Crystal record: Mo5Ag3 (Cmm2)

This crystal was modelled from W5Ag3 (Cmm2; itself made from W by substitution) by replacing W by Mo.

Method
We optimised the atoms and lattice with plane-wave r2SCAN in our DFT code, keeping the symmetry. We then ran the hybrid HSE06 (our DFT code) on the result. For comparison we relaxed it with PBEsol (our DFT code).

Computing times, on virtual CPUs of a shared AMD EPYC server
Method | k-points | One run
r2SCAN (our DFT code) | 15×15×2 | 2.6 min on 1 CPU
r2SCAN (VASP) | 15×15×2 | not given
PBEsol (our DFT code) | 15×15×2 | 87 s on 1 CPU
MS0 (VASP) | 15×15×2 | not given
r2SCAN+SOC (our DFT code) | 15×15×2 | 3 min on 4 CPUs
HSE06 (our DFT code) | 12×12×2 | 2.5 min on 6 CPUs
RPA@r2SCAN (VASP) | n/a | not given
One run is the wall time to compute the 8-atom cell from scratch, at fixed geometry with those k-points, plus any analysis of its bands, orbitals and charges, which differs between methods. The RPA's time for a cell covers about twenty starts of its program, on the primitive cell and several k-meshes, which count as one run.

A machine-learned potential finds that this structure, once disturbed, distorts and gains at least 6 meV per atom. HSE06 tends to make a metal's bands too wide and its moments too large, so a GGA is often nearer to measurement. The density of states is a broadened average over interpolated bands, and can be 20% or more from the value at the Fermi level itself.

Structure
{"space_group": "Cmm2 (No. 35)", "abc_angstrom": [3.159, 4.387, 18.681], "angles": [90, 90, 90], "sites": [["Ag", "2a", 0, 0, 0.2447], ["Ag", "2b", 0, 0.5, 0.3734], ["Ag", "2b", 0, 0.5, 0.6299], ["Mo", "2a", 0, 0, 0.9976], ["Mo", "2b", 0, 0.5, 0.1153], ["Mo", "2a", 0, 0, 0.5015], ["Mo", "2a", 0, 0, 0.7598], ["Mo", "2b", 0, 0.5, 0.8777]]}

Properties
Formation energy (eV/atom): r2SCAN gives 0.294, PBEsol gives 0.261
Volume per atom (Å³): r2SCAN gives 16.18, PBEsol gives 15.79
Density of states at E_F (states/eV per atom): r2SCAN gives 0.67, HSE06 gives 0.55, PBEsol gives 0.70

It has no band gap in r2SCAN, and the states at the Fermi level are mainly Mo d. It has none in HSE06 either.

Stability
At 0 K, the machine-learned potential PET-OMat-S finds it unstable, with imaginary vibration at the zone centre (down to 44i cm⁻¹). In r2SCAN it is unstable against its elements. The RPA's numerical error is about 5 meV per atom in a crystal with a clear gap and 15 in one without, or at times three times that, so it doesn't resolve smaller differences. In RPA@r2SCAN (VASP), at the r2SCAN geometry, this crystal's formation energy from the elements is 0.298 eV/atom.